Relaxed structures: Co2Ni2SiGe

In Co2Ni2SiGe, every Ni atom was replaced by Pd or Pt. Each began in the structure of Co2Ni2SiGe, and the atoms and the lattice relaxed within its symmetry.

Co2Pt2SiGe (Pm), spin-polarized, relaxed in r2SCAN (doubtful):
{"group": "Pm", "cell": {"a": 5.363, "b": 3.866, "c": 7.598, "beta": 91.84}, "sites": [["Co", "1a", 0.5232, 0, 0.7362], ["Co", "1a", 0.6712, 0, 0.0575], ["Co", "1b", 0.3415, 0.5, 0.9412], ["Co", "1b", 0.4828, 0.5, 0.2727], ["Ge", "1a", 0.249, 0, 0.1056], ["Ge", "1b", 0.2885, 0.5, 0.6299], ["Pt", "1a", 0.0193, 0, 0.8068], ["Pt", "1a", 0.1963, 0, 0.4344], ["Pt", "1b", 0.7845, 0.5, 0.5631], ["Pt", "1b", 0.9622, 0.5, 0.1932], ["Si", "1a", 0.725, 0, 0.3656], ["Si", "1b", 0.7563, 0.5, 0.8938]]}

Co2Pd2SiGe (Pm), held on the lattice of Co2Ni2SiGe, relaxed in PBE:
{"group": "Pm", "cell": {"a": 5.07, "b": 3.746, "c": 7.16, "beta": 90.19}, "sites": [["Co", "1a", 0.5395, 0, 0.7203], ["Co", "1a", 0.6685, 0, 0.0611], ["Co", "1b", 0.3466, 0.5, 0.9383], ["Co", "1b", 0.4673, 0.5, 0.2848], ["Ge", "1a", 0.2401, 0, 0.1049], ["Ge", "1b", 0.3158, 0.5, 0.6186], ["Pd", "1a", 0.0353, 0, 0.8022], ["Pd", "1a", 0.1672, 0, 0.434], ["Pd", "1b", 0.8188, 0.5, 0.5647], ["Pd", "1b", 0.9562, 0.5, 0.1968], ["Si", "1a", 0.6809, 0, 0.3798], ["Si", "1b", 0.7637, 0.5, 0.8945]]}
